Relaxed structures: SmNi3Ge3

One point defect at a time was put into SmNi3Ge3: Ge vacancy (4-fold site); H interstitial. The perfect cell has 28 atoms. Its lattice was held, and the atoms relaxed.

SmNi3Ge3 (I4/mmm), spin-polarized, relaxed in PBEsol (VASP):
{"group": "I4/mmm", "cell": {"a": 4.11, "c": 24.913}, "sites": [["Ge", "2a", 0, 0, 0], ["Ge", "2b", 0, 0, 0.5], ["Ge", "4d", 0, 0.5, 0.25], ["Ge", "4e", 0, 0, 0.3897], ["Ni", "4e", 0, 0, 0.2968], ["Ni", "8g", 0, 0.5, 0.0534], ["Sm", "4e", 0, 0, 0.1526]]}

SmNi3Ge3 (I4/mmm), spin-polarized, relaxed in r2SCAN (our DFT code):
{"group": "I4/mmm", "cell": {"a": 4.141, "c": 25.045}, "sites": [["Ge", "2a", 0, 0, 0], ["Ge", "2b", 0, 0, 0.5], ["Ge", "4d", 0, 0.5, 0.25], ["Ge", "4e", 0, 0, 0.3905], ["Ni", "4e", 0, 0, 0.2966], ["Ni", "8g", 0, 0.5, 0.0525], ["Sm", "4e", 0, 0, 0.1522]]}

A neutral Ge vacancy (4-fold site) in SmNi3Ge3 (I4/mmm), 28-atom cell, spin-polarized, relaxed in PBEsol (VASP):
{"group": "C222", "cell": {"a": 5.813, "b": 24.913, "c": 5.813}, "sites": [["Ge", "2a", 0, 0, 0], ["Ge", "2b", 0, 0.5, 0], ["Ge", "2c", 0, 0.5, 0.5], ["Ge", "4k", 0.25, 0.25, 0.2494], ["Ge", "4k", 0.25, 0.25, 0.7505], ["Ge", "8l", 0.2484, 0.1381, 0.2522], ["Ni", "4g", 0, 0.1965, 0], ["Ni", "4g", 0, 0.305, 0], ["Ni", "4h", 0, 0.1966, 0.5], ["Ni", "4h", 0, 0.304, 0.5], ["Ni", "8l", 0.2387, 0.0439, 0.2614], ["Sm", "8l", 0.2493, 0.4042, 0.751]]}
